Relaxed structures: NbW2CN2

The amount of Ta in NbW2CN2 was varied, by putting it in place of one Nb atom in cells of 36 and 24 atoms. In each cell the atoms and the lattice relaxed.

Ta substituting for Nb in NbW2CN2 (Cm), 16.7% Ta, relaxed in PBEsol (VASP):
36
Lattice="7.5677 0 -0.1314 -2.6669 4.3497 -5.6038 2.6669 4.3497 5.6038" pbc="T T T"
N 0.58 4.35 -5.01
W -1.593 4.35 -4.666
C 2.734 4.35 -3.206
C -1.048 2.9 -3.144
C -1.048 5.8 -3.144
W 4.348 2.898 -2.91
W 4.348 5.802 -2.91
W 0.562 4.35 -2.847
N 4.852 1.449 -1.342
N 1.074 2.907 -1.276
N 4.844 4.35 -1.339
N 1.074 5.793 -1.276
N 4.852 7.25 -1.342
Nb 6.487 2.9 -1.054
Nb 6.487 5.799 -1.054
Nb 2.704 1.447 -0.989
Ta 2.704 4.35 -0.992
Nb 2.704 7.252 -0.989
N 7.029 1.45 0.528
N 7.031 4.35 0.529
N 7.029 7.25 0.528
N 3.245 2.907 0.587
N 3.245 5.793 0.587
W 4.86 1.451 0.87
W 1.074 2.9 0.939
W 4.863 4.35 0.874
W 1.074 5.799 0.939
W 4.86 7.249 0.87
C 5.403 2.9 2.394
C 5.403 5.8 2.394
C 1.62 4.35 2.461
W 7.015 4.35 2.695
W 3.232 2.901 2.758
W 3.232 5.799 2.758
N 3.732 4.35 4.325
Nb 9.154 4.35 4.549

Ta substituting for Nb in NbW2CN2 (Cm), 25% Ta, relaxed in PBEsol (VASP):
24
Lattice="0 5.7994 0 1.117 2.8997 -5.6709 -7.5666 0 0.1318" pbc="T T T"
N 0.578 4.356 -5.019
N 0.578 7.243 -5.019
N -3.205 2.9 -4.949
N -3.203 5.799 -4.944
W -1.593 4.351 -4.666
W -1.593 7.248 -4.666
W -5.373 2.9 -4.604
W -5.372 5.799 -4.599
C -1.049 2.9 -3.141
C -4.831 4.349 -3.078
C -1.048 5.799 -3.144
C -4.831 7.25 -3.078
W -3.221 2.9 -2.781
W -3.218 5.799 -2.778
W -7.003 4.352 -2.714
W -7.003 7.247 -2.714
N -2.71 1.457 -1.21
N -2.71 4.343 -1.21
N -6.506 2.9 -1.14
N -6.498 5.799 -1.147
Nb -4.863 1.449 -0.857
Ta -1.08 2.9 -0.926
Nb -4.863 4.35 -0.857
Nb -1.078 5.799 -0.924
